Orthorhombic TiZr2C2 from first principles

This crystal was built from HfZr2C2 (Immm) by replacing Hf by Ti.

Structure relaxed by r2SCAN in our DFT code. Also run on that structure: RPA@r2SCAN (VASP). Relaxed separately: the hybrid HSE06 (our DFT code) and PBEsol (our DFT code).

Computing times, on virtual CPUs of a shared AMD EPYC server
Method | k-points | One run
r2SCAN (our DFT code) | 12×12×12 | 56 s on 1 CPU
r2SCAN (VASP) | 12×12×12 | not given
PBEsol (our DFT code) | 12×12×12 | 31 s on 1 CPU
r2SCAN+rVV10 (VASP) | 12×12×12 | not given
HSE06 (our DFT code) | 10×10×10 | 37 s on 6 CPUs
RPA@r2SCAN (VASP) | n/a | not given
PBEsol+DMFT (w2dynamics) | 12×12×12 | not given
One run is the wall time to compute the 5-atom cell from scratch, at fixed geometry with those k-points, plus any analysis of its bands, orbitals and charges, which differs between methods. The RPA's time for a cell covers about twenty starts of its program, on the primitive cell and several k-meshes, which count as one run. DMFT's k-points and times are for primitive cells, which can have fewer atoms, and one run covers its bands and all the iterations of its loop.

The formation energy's elemental references include diamond-cubic C. The RPA's numerical error is about 5 meV per atom in a crystal with a clear gap and 15 in one without, or at times three times that, so it doesn't resolve smaller differences. HSE06 tends to make a metal's bands too wide and its moments too large, so a GGA is often nearer to measurement. The density of states is a broadened average over interpolated bands, and can be 20% or more from the value at the Fermi level itself.

Orthorhombic, Immm (No. 71), with a = 3.224 Å, b = 4.707 Å, c = 9.516 Å
C 4j (1/2, 0, 0.160)
Zr 4i (0, 0, 0.324)
Ti 2a (0, 0, 0)

At 0 K, PBEsol finds no imaginary vibration at the zone centre.

Formation energy (eV/atom): r2SCAN gives −0.824, HSE06 gives −0.803, PBEsol gives −0.736, RPA@r2SCAN gives −0.760
Volume per atom (Å³): r2SCAN gives 14.44, HSE06 gives 14.23, PBEsol gives 14.04
Bulk modulus (GPa): r2SCAN gives 168, HSE06 gives 177, PBEsol gives 173
Density of states at E_F (states/eV per atom): r2SCAN gives 0.50, HSE06 gives 0.39, PBEsol gives 0.51
Shear modulus (GPa): r2SCAN gives 102, HSE06 gives 112, PBEsol gives 108
Debye temperature from elasticity (K): r2SCAN gives 568, HSE06 gives 592, PBEsol gives 579
Highest phonon at Γ (cm⁻¹): HSE06 gives 630, PBEsol gives 613

It has no band gap in r2SCAN, and the states at the Fermi level are mainly Zr d and Ti d. It has none in HSE06 either. GAM in the program VASP disagrees on the formation energy, giving −0.191 eV/atom. The machine-learned potential SevenNet-0 disagrees on the shear modulus, giving 64 GPa. Dynamical mean-field theory (PBEsol+DMFT in w2dynamics; U = 3.7 eV and J = 0.57 eV on Ti d) describes the paramagnet at 600 K. Such results depend on U and J. The paramagnet is a Fermi liquid. It has a mass enhancement of 1.1 and no large unscreened d moment.